Relaxed structures: PtNi2Al3

In PtNi2Al3, one Al atom in 12 (next to 6 Al, 6 Ni and 2 Pt) was replaced by Si, Ga or In. All runs used one cell of 24 atoms, in which the atoms and the lattice relaxed.

PtNi2Al3 (Pmmm), relaxed in r2SCAN:
{"group": "Pmmm", "cell": {"a": 2.941, "b": 5.848, "c": 8.831}, "sites": [["Al", "2n", 0, 0.2273, 0.5], ["Al", "4u", 0, 0.2421, 0.1578], ["Ni", "1b", 0.5, 0, 0], ["Ni", "1f", 0.5, 0.5, 0], ["Ni", "2s", 0.5, 0, 0.3246], ["Pt", "2t", 0.5, 0.5, 0.3323]]}

PtNi2Al3 (Pmmm), relaxed in PBEsol:
{"group": "Pmmm", "cell": {"a": 2.936, "b": 5.834, "c": 8.84}, "sites": [["Al", "2n", 0, 0.227, 0.5], ["Al", "4u", 0, 0.2425, 0.1577], ["Ni", "1b", 0.5, 0, 0], ["Ni", "1f", 0.5, 0.5, 0], ["Ni", "2s", 0.5, 0, 0.3238], ["Pt", "2t", 0.5, 0.5, 0.3328]]}

PtNi2Al3 (Pmmm), relaxed in HSE06:
{"group": "Pmmm", "cell": {"a": 2.937, "b": 5.832, "c": 8.869}, "sites": [["Al", "2n", 0, 0.2274, 0.5], ["Al", "4u", 0, 0.2427, 0.1576], ["Ni", "1b", 0.5, 0, 0], ["Ni", "1f", 0.5, 0.5, 0], ["Ni", "2s", 0.5, 0, 0.3253], ["Pt", "2t", 0.5, 0.5, 0.3337]]}

Si substituting for Al (next to 6 Al, 6 Ni and 2 Pt) in PtNi2Al3 (Pmmm), 1 in 12, relaxed in r2SCAN:
24
Lattice="-5.8879 0 -0.0219 -2.9656 0.005 5.8042 0 8.8275 0.0075" pbc="T T T"
Ni -4.437 2.853 -0.005
Ni -1.451 2.853 0.007
Al -5.893 4.443 1.286
Al -2.949 4.434 1.317
Al -5.893 7.422 1.341
Al -5.893 1.367 1.381
Al -2.949 1.375 1.42
Al -2.949 7.45 1.451
Pt -4.421 2.938 2.879
Pt -1.488 2.938 2.89
Pt -7.349 5.918 2.899
Pt -4.448 5.918 2.91
Ni -7.281 8.767 2.946
Ni -4.517 8.767 2.957
Al -5.904 1.433 4.396
Al -2.96 1.381 4.391
Al -2.96 7.44 4.402
Si -5.904 7.476 4.426
Al -5.905 4.379 4.478
Al -2.961 4.43 4.483
Ni -7.295 6.032 5.741
Ni -4.524 6.032 5.752
Ni -7.332 8.803 5.764
Ni -4.487 8.803 5.774

Si substituting for Al (next to 6 Al, 6 Ni and 2 Pt) in PtNi2Al3 (Pmmm), 1 in 12, relaxed in PBEsol:
24
Lattice="-5.8883 0 -0.0219 -2.9657 0.0043 5.7965 0 8.816 0.0063" pbc="T T T"
Ni -4.439 2.845 -0.004
Ni -1.449 2.845 0.007
Al -5.893 4.437 1.283
Al -2.949 4.427 1.315
Al -5.893 7.411 1.337
Al -5.894 1.365 1.38
Al -2.949 1.373 1.42
Al -2.95 7.441 1.454
Pt -4.421 2.939 2.874
Pt -1.489 2.939 2.885
Pt -7.349 5.906 2.895
Pt -4.45 5.906 2.906
Ni -7.279 8.755 2.942
Ni -4.52 8.755 2.952
Al -5.905 1.436 4.388
Al -2.96 1.378 4.382
Al -2.961 7.43 4.394
Si -5.905 7.46 4.413
Al -5.905 4.372 4.472
Al -2.961 4.424 4.478
Ni -7.293 6.027 5.734
Ni -4.527 6.027 5.745
Ni -7.328 8.791 5.753
Ni -4.492 8.791 5.764

Si substituting for Al (next to 6 Al, 6 Ni and 2 Pt) in PtNi2Al3 (Pmmm), 1 in 12, relaxed in HSE06:
24
Lattice="-5.8313 0 -0.0217 -2.9374 0.0052 5.8364 0 8.8638 0.0077" pbc="T T T"
Ni -4.388 2.86 -0.004
Ni -1.443 2.86 0.007
Al -5.836 4.459 1.287
Al -2.921 4.456 1.319
Al -5.837 1.376 1.398
Al -2.921 1.382 1.434
Al -5.836 7.455 1.362
Al -2.921 7.478 1.453
Pt -4.381 2.978 2.895
Pt -1.472 2.978 2.906
Pt -7.282 5.926 2.912
Pt -4.402 5.926 2.923
Ni -7.22 8.786 2.971
Ni -4.465 8.786 2.981
Al -5.848 1.435 4.411
Al -2.932 1.397 4.411
Si -5.848 7.505 4.448
Al -2.932 7.469 4.424
Al -5.848 4.404 4.508
Al -2.932 4.442 4.513
Ni -7.237 6.06 5.769
Ni -4.469 6.06 5.779
Ni -7.268 8.842 5.795
Ni -4.438 8.842 5.806

Ga substituting for Al (next to 6 Al, 6 Ni and 2 Pt) in PtNi2Al3 (Pmmm), 1 in 12, relaxed in r2SCAN:
24
Lattice="-5.8848 0 -0.0218 -2.9641 0.0039 5.8301 0 8.8485 0.0058" pbc="T T T"
Ni -4.426 0.008 -0.007
Ni -1.459 0.008 0.004
Ni -4.415 2.871 -0.013
Ni -1.47 2.871 -0.002
Al -5.89 4.427 1.302
Al -2.947 4.429 1.323
Al -5.89 1.397 1.395
Al -2.948 1.394 1.409
Al -5.89 7.445 1.391
Al -2.948 7.455 1.421
Pt -4.425 2.937 2.905
Pt -1.482 2.937 2.916
Pt -4.424 5.898 2.897
Pt -1.483 5.898 2.908
Ni -7.365 8.848 2.898
Ni -4.427 8.848 2.909
Al -5.901 1.41 4.411
Al -2.959 1.4 4.415
Ga -5.901 7.485 4.433
Al -2.959 7.452 4.414
Al -5.902 4.418 4.491
Al -2.959 4.426 4.501
Ni -7.375 5.981 5.808
Ni -4.438 5.981 5.819

Ga substituting for Al (next to 6 Al, 6 Ni and 2 Pt) in PtNi2Al3 (Pmmm), 1 in 12, relaxed in PBEsol:
24
Lattice="-5.8743 0 -0.0218 -2.9588 0.0039 5.8158 0 8.855 0.0057" pbc="T T T"
Ni -4.418 0.007 -0.008
Ni -1.457 0.007 0.003
Ni -4.407 2.866 -0.013
Ni -1.467 2.866 -0.002
Al -5.879 4.43 1.297
Al -2.942 4.432 1.317
Al -5.88 1.397 1.394
Al -2.942 1.394 1.408
Al -5.88 7.451 1.392
Al -2.942 7.461 1.419
Pt -4.417 2.944 2.898
Pt -1.479 2.944 2.909
Pt -4.416 5.899 2.891
Pt -1.48 5.899 2.902
Ni -7.351 8.854 2.892
Ni -4.419 8.854 2.902
Al -5.891 1.409 4.398
Al -2.954 1.4 4.402
Ga -5.891 7.49 4.418
Al -2.954 7.458 4.401
Al -5.891 4.422 4.482
Al -2.954 4.429 4.492
Ni -7.36 5.994 5.794
Ni -4.431 5.994 5.805

Ga substituting for Al (next to 6 Al, 6 Ni and 2 Pt) in PtNi2Al3 (Pmmm), 1 in 12, relaxed in HSE06:
24
Lattice="-5.8783 0 -0.0218 -2.9608 0.0042 5.8124 0 8.8917 0.0061" pbc="T T T"
Ni -4.425 0.012 -0.005
Ni -1.453 0.012 0.006
Ni -4.408 2.894 -0.014
Ni -1.471 2.894 -0.003
Al -5.883 4.447 1.3
Al -2.944 4.448 1.32
Al -5.884 1.403 1.393
Al -2.944 1.4 1.408
Al -5.884 7.485 1.396
Al -2.944 7.493 1.416
Ni -4.415 0.005 2.891
Ni -1.485 0.005 2.902
Pt -7.357 2.963 2.887
Pt -4.421 2.963 2.897
Pt -4.416 5.91 2.887
Pt -1.484 5.91 2.898
Al -5.895 1.411 4.395
Al -2.956 1.407 4.399
Ga -5.895 7.521 4.415
Al -2.956 7.491 4.399
Al -5.895 4.444 4.477
Al -2.956 4.445 4.487
Ni -7.371 5.999 5.793
Ni -4.428 5.999 5.804

In substituting for Al (next to 6 Al, 6 Ni and 2 Pt) in PtNi2Al3 (Pmmm), 1 in 12, relaxed in r2SCAN:
24
Lattice="-5.9385 0 -0.022 -2.9911 0.0125 5.8715 -0.0001 8.8987 0.0186" pbc="T T T"
Ni -4.522 0.078 0.044
Ni -4.515 5.92 0.021
Ni -1.424 5.92 0.033
Ni -1.417 0.078 0.056
Al -5.944 4.409 1.336
Al -2.974 4.423 1.321
Al -5.944 1.443 1.429
Al -2.974 1.44 1.394
Al -5.944 7.486 1.416
Al -2.975 7.506 1.466
Ni -4.402 0.082 2.878
Ni -1.558 0.082 2.888
Pt -7.437 2.943 2.93
Pt -4.461 2.943 2.942
Pt -4.436 5.869 2.878
Pt -1.524 5.869 2.889
Al -2.986 1.427 4.456
Al -5.955 1.455 4.454
Al -5.955 4.446 4.513
Al -2.986 4.445 4.531
In -5.955 7.523 4.47
Al -2.986 7.496 4.456
Ni -7.446 2.921 5.853
Ni -4.475 2.921 5.864

In substituting for Al (next to 6 Al, 6 Ni and 2 Pt) in PtNi2Al3 (Pmmm), 1 in 12, relaxed in PBEsol:
24
Lattice="-5.9298 0 -0.022 -2.9867 0.0125 5.8559 -0.0001 8.8979 0.0186" pbc="T T T"
Ni -4.518 0.072 0.045
Ni -4.511 5.933 0.023
Ni -1.419 5.933 0.034
Ni -1.412 0.072 0.057
Al -5.935 4.407 1.33
Al -2.97 4.421 1.314
Al -5.935 1.443 1.427
Al -2.97 1.44 1.389
Al -5.935 7.487 1.422
Al -2.97 7.504 1.46
Ni -4.393 0.085 2.87
Ni -1.558 0.085 2.88
Pt -7.426 2.945 2.924
Pt -4.455 2.945 2.935
Pt -4.429 5.863 2.871
Pt -1.522 5.863 2.882
Al -5.946 1.449 4.44
Al -2.981 1.428 4.444
Al -2.981 7.495 4.44
Al -2.982 4.444 4.522
Al -5.947 4.45 4.503
In -5.946 7.524 4.454
Ni -7.434 2.914 5.835
Ni -4.469 2.914 5.846

In substituting for Al (next to 6 Al, 6 Ni and 2 Pt) in PtNi2Al3 (Pmmm), 1 in 12, relaxed in HSE06:
24
Lattice="-5.9282 0 -0.022 -2.9859 0.0142 5.8612 -0.0001 8.9345 0.021" pbc="T T T"
Ni -4.515 0.083 0.044
Ni -4.508 5.932 0.019
Ni -1.42 5.932 0.031
Ni -1.414 0.083 0.055
Al -5.933 4.427 1.332
Al -2.969 4.441 1.321
Al -5.934 1.445 1.428
Al -2.969 1.444 1.398
Al -5.934 7.515 1.416
Al -2.97 7.541 1.478
Ni -4.394 0.096 2.876
Ni -1.556 0.096 2.886
Pt -7.422 2.962 2.925
Pt -4.456 2.962 2.936
Pt -4.429 5.879 2.875
Pt -1.521 5.879 2.886
Al -2.981 1.435 4.446
Al -5.945 1.461 4.445
Al -2.981 7.528 4.445
Al -5.945 4.465 4.504
Al -2.981 4.46 4.522
In -5.945 7.554 4.462
Ni -7.429 2.939 5.844
Ni -4.471 2.939 5.855
